Relaxed structures: Ti2Sn3S6Se4

In Ti2Sn3S6Se4, one S atom in 12 (next to 1 Ti) was replaced by N or Cl. All runs used one cell of 30 atoms, in which the atoms and the lattice relaxed.

Ti2Sn3S6Se4 (P-1), relaxed in r2SCAN+D3(BJ):
{"group": "P-1", "cell": {"a": 3.631, "b": 7.001, "c": 14.099, "alpha": 92.31, "beta": 90.0, "gamma": 105.03}, "sites": [["S", "2i", 0.1708, 0.3415, 0.4161], ["S", "2i", 0.23, 0.4601, 0.7862], ["S", "2i", 0.365, 0.73, 0.0202], ["Se", "2i", 0.0257, 0.0514, 0.1851], ["Se", "2i", 0.4393, 0.8786, 0.3727], ["Sn", "1a", 0, 0, 0], ["Sn", "2i", 0.198, 0.3961, 0.6], ["Ti", "2i", 0.3832, 0.7661, 0.1874]]}

Ti2Sn3S6Se4 (P-1), relaxed in rVV10:
{"group": "P-1", "cell": {"a": 3.67, "b": 7.078, "c": 14.329, "alpha": 86.33, "beta": 89.99, "gamma": 74.98}, "sites": [["S", "2i", 0.1658, 0.6686, 0.4168], ["S", "2i", 0.2393, 0.5212, 0.7898], ["S", "2i", 0.3599, 0.2802, 0.0201], ["Se", "2i", 0.0195, 0.9611, 0.188], ["Se", "2i", 0.439, 0.1217, 0.366], ["Sn", "1a", 0, 0, 0], ["Sn", "2i", 0.2023, 0.5954, 0.6021], ["Ti", "2i", 0.3718, 0.2567, 0.183]]}

N substituting for S (next to 1 Ti) in Ti2Sn3S6Se4 (P-1), 1 in 12, relaxed in r2SCAN+D3(BJ):
30
Lattice="-6.7842 1.7855 0.0502 0.0084 7.1717 0.0049 0.3375 3.5773 -14.0245" pbc="T T T"
S -1.428 5.365 -13.712
S -1.536 8.97 -13.726
Se -6.1 5.33 -11.415
Ti -1.281 5.371 -11.419
Se -6.098 8.98 -11.417
Ti -1.3 8.958 -11.422
S -2.827 7.16 -10.988
S -2.824 10.759 -10.985
Se -0.556 5.366 -8.817
Se -0.568 8.96 -8.81
Sn -2.469 3.58 -8.374
Sn -2.455 7.162 -8.375
S -4.231 5.376 -8.111
S -4.23 8.955 -8.11
S -2.143 3.576 -5.786
S -2.107 7.162 -5.801
Sn -3.909 5.387 -5.492
Sn -3.909 8.94 -5.496
Se -5.816 3.581 -5.183
Se -5.814 7.163 -5.166
S -3.616 1.767 -2.911
S -3.608 5.38 -2.908
Se -0.357 3.526 -2.636
Ti -5.126 3.573 -2.601
Se -0.349 7.234 -2.634
Ti -5.254 7.161 -2.365
N -5.496 7.161 -0.569
S -4.912 3.578 -0.245
Sn -6.693 5.456 0.002
Sn -6.677 8.874 0.008

N substituting for S (next to 1 Ti) in Ti2Sn3S6Se4 (P-1), 1 in 12, relaxed in rVV10:
30
Lattice="-6.7645 1.8261 0.1564 0.0091 7.3378 0.0053 0.5551 3.6592 -14.1745" pbc="T T T"
S -1.364 9.187 -13.859
S -1.305 5.477 -13.837
Ti -1.199 5.494 -11.586
Ti -1.232 9.165 -11.572
Se -5.937 5.457 -11.401
Se -5.937 9.181 -11.405
S -2.731 7.327 -11.104
S -2.732 11.004 -11.104
Se -0.391 5.488 -8.928
Se -0.395 9.169 -8.925
Sn -2.352 3.662 -8.454
Sn -2.33 7.327 -8.448
S -4.149 5.501 -8.155
S -4.146 9.159 -8.152
S -2.009 3.658 -5.794
S -1.975 7.327 -5.807
Sn -3.81 5.508 -5.489
Sn -3.811 9.148 -5.488
Se -5.763 3.665 -5.098
Se -5.762 7.326 -5.096
S -3.483 1.801 -2.836
S -3.474 5.508 -2.839
Se -0.288 3.602 -2.661
Se -0.278 7.408 -2.661
Ti -4.94 3.654 -2.495
Ti -5.122 7.326 -2.278
N -5.384 7.326 -0.481
S -4.799 3.664 -0.152
Sn -6.623 5.593 0.121
Sn -6.6 9.072 0.127

Cl substituting for S (next to 1 Ti) in Ti2Sn3S6Se4 (P-1), 1 in 12, relaxed in r2SCAN+D3(BJ):
30
Lattice="-6.814 1.818 0.1236 0.0009 7.2753 0.0003 0.4941 3.637 -14.0642" pbc="T T T"
S -1.479 5.461 -13.738
S -1.39 9.091 -13.731
Se -6.091 5.442 -11.362
Se -6.089 9.106 -11.362
Ti -1.154 5.459 -11.339
Ti -1.235 9.092 -11.348
S -2.754 7.264 -10.995
S -2.751 10.924 -10.998
Se -0.51 5.458 -8.797
Se -0.509 9.092 -8.813
Sn -2.401 3.635 -8.399
Sn -2.406 7.277 -8.395
S -4.178 5.454 -8.112
S -4.178 9.096 -8.111
S -2.06 3.636 -5.811
S -2.088 7.274 -5.801
Sn -3.844 5.439 -5.526
Sn -3.843 9.11 -5.523
Se -5.758 7.275 -5.153
Se -5.748 3.636 -5.115
S -3.541 1.809 -2.921
S -3.541 5.463 -2.921
Ti -5.146 7.272 -2.69
Se -0.198 3.661 -2.613
Se -0.197 7.253 -2.612
Ti -5.072 3.636 -2.531
S -5.051 3.637 -0.2
Cl -4.908 7.27 -0.247
Sn -0.177 0.072 0.001
Sn -0.17 3.568 0

Cl substituting for S (next to 1 Ti) in Ti2Sn3S6Se4 (P-1), 1 in 12, relaxed in rVV10:
30
Lattice="-6.834 1.8504 0.2077 0.0011 7.4055 0.0006 0.6651 3.7015 -14.275" pbc="T T T"
S -1.362 5.562 -13.942
S -1.311 9.248 -13.92
Ti -1.153 5.553 -11.554
Ti -1.21 9.253 -11.567
Se -6.027 5.538 -11.413
Se -6.024 9.27 -11.412
S -2.711 7.39 -11.168
S -2.707 11.121 -11.17
Se -0.372 5.555 -8.979
Se -0.374 9.253 -8.998
Sn -2.309 3.702 -8.488
Sn -2.316 7.404 -8.486
S -4.133 5.549 -8.199
S -4.132 9.259 -8.202
S -1.958 3.699 -5.851
S -1.982 7.407 -5.844
Sn -3.787 5.54 -5.558
Sn -3.791 9.269 -5.56
Se -5.736 3.702 -5.07
Se -5.739 7.404 -5.095
S -3.437 1.849 -2.882
S -3.437 5.554 -2.878
Se -0.108 3.736 -2.679
Se -0.108 7.373 -2.681
Ti -4.974 7.405 -2.588
Ti -4.983 3.701 -2.435
Cl -4.819 7.404 -0.186
S -4.983 3.7 -0.132
Sn -0.189 0.066 0
Sn -0.175 3.637 0.002
